Relaxed structures: Na3Sb

One point defect at a time was put into Na3Sb: Sb vacancy; O interstitial. The perfect cell has 24 atoms. Its lattice was held, and the atoms relaxed.

A neutral Sb vacancy in Na3Sb (P63/mmc), 24-atom cell, spin-polarized, relaxed in r2SCAN (VASP):
{"group": "P-62m", "cell": {"a": 9.226, "c": 9.491}, "sites": [["Na", "2e", 0, 0, 0.3241], ["Na", "3f", 0, 0.2823, 0], ["Na", "3g", 0, 0.326, 0.5], ["Na", "4h", "1/3", "2/3", 0.3391], ["Na", "6i", 0, 0.6213, 0.1733], ["Sb", "2c", "1/3", "2/3", 0], ["Sb", "3g", 0, 0.6611, 0.5]]}

A neutral Sb vacancy in Na3Sb (P63/mmc), 24-atom cell, spin-polarized, relaxed in PBE (VASP):
{"group": "P-62m", "cell": {"a": 9.306, "c": 9.558}, "sites": [["Na", "2e", 0, 0, 0.3214], ["Na", "3f", 0, 0.2845, 0], ["Na", "3g", 0, 0.3281, 0.5], ["Na", "4h", "1/3", "2/3", 0.3371], ["Na", "6i", 0, 0.6224, 0.1716], ["Sb", "2c", "1/3", "2/3", 0], ["Sb", "3g", 0, 0.6639, 0.5]]}

A neutral O interstitial in Na3Sb (P63/mmc), 24-atom cell, relaxed in r2SCAN (VASP):
25
Lattice="7.9898 -4.6129 0 -7.9898 -4.6129 0 0 0 -9.4908" pbc="T T T"
Na -2.848 -7.443 -8.776
Na 0.12 -3.358 -8.776
Na -5.298 -3.059 -8.829
Sb 0.086 -6.162 -7.209
Sb -5.294 -6.07 -7.209
Na -7.96 -4.596 -7.239
Sb -2.601 -1.502 -7.138
Na -2.573 -4.659 -6.872
Na 2.668 -4.512 -6.872
Na -5.405 -3.121 -5.603
O -1.362 -0.786 -5.606
Na 5.687 -3.296 -5.528
Na -0.011 -2.652 -5.528
Na -5.026 -6.226 -4.014
Na 0.085 -5.852 -4.014
Na -2.749 -1.587 -3.942
Na -0.089 -0.051 -3.566
Sb -5.36 -3.095 -2.496
Sb -2.608 -7.636 -2.415
Sb 0.073 -3.054 -2.415
Na 2.745 -4.62 -2.13
Na -2.629 -4.539 -2.13
Na 0.012 -6.514 -0.925
Na -5.635 -5.958 -0.925
Na -1.967 -1.136 -0.85

A neutral O interstitial in Na3Sb (P63/mmc), 24-atom cell, relaxed in PBE (VASP):
25
Lattice="8.0596 -4.6532 0 -8.0596 -4.6532 0 0 0 -9.5585" pbc="T T T"
Na -2.906 -7.518 -8.855
Na 0.095 -3.411 -8.855
Na -5.315 -3.069 -8.889
Sb 0.087 -6.214 -7.261
Sb -5.338 -6.124 -7.261
Na -8.024 -4.633 -7.31
Sb -2.634 -1.521 -7.216
Na -2.598 -4.694 -6.925
Na 2.696 -4.556 -6.925
O -1.392 -0.804 -5.665
Na -2.31 -7.959 -5.569
Na -5.451 -3.147 -5.647
Na 0.012 -2.674 -5.569
Na -5.055 -6.293 -4.043
Na 0.082 -5.885 -4.043
Na -2.784 -1.608 -3.96
Na -0.075 -0.043 -3.563
Sb -5.407 -3.122 -2.511
Sb -2.625 -7.702 -2.438
Sb 0.077 -3.075 -2.438
Na 2.772 -4.663 -2.118
Na -2.652 -4.575 -2.118
Na 0.007 -6.627 -0.924
Na -5.736 -5.987 -0.924
Na -1.943 -1.122 -0.844
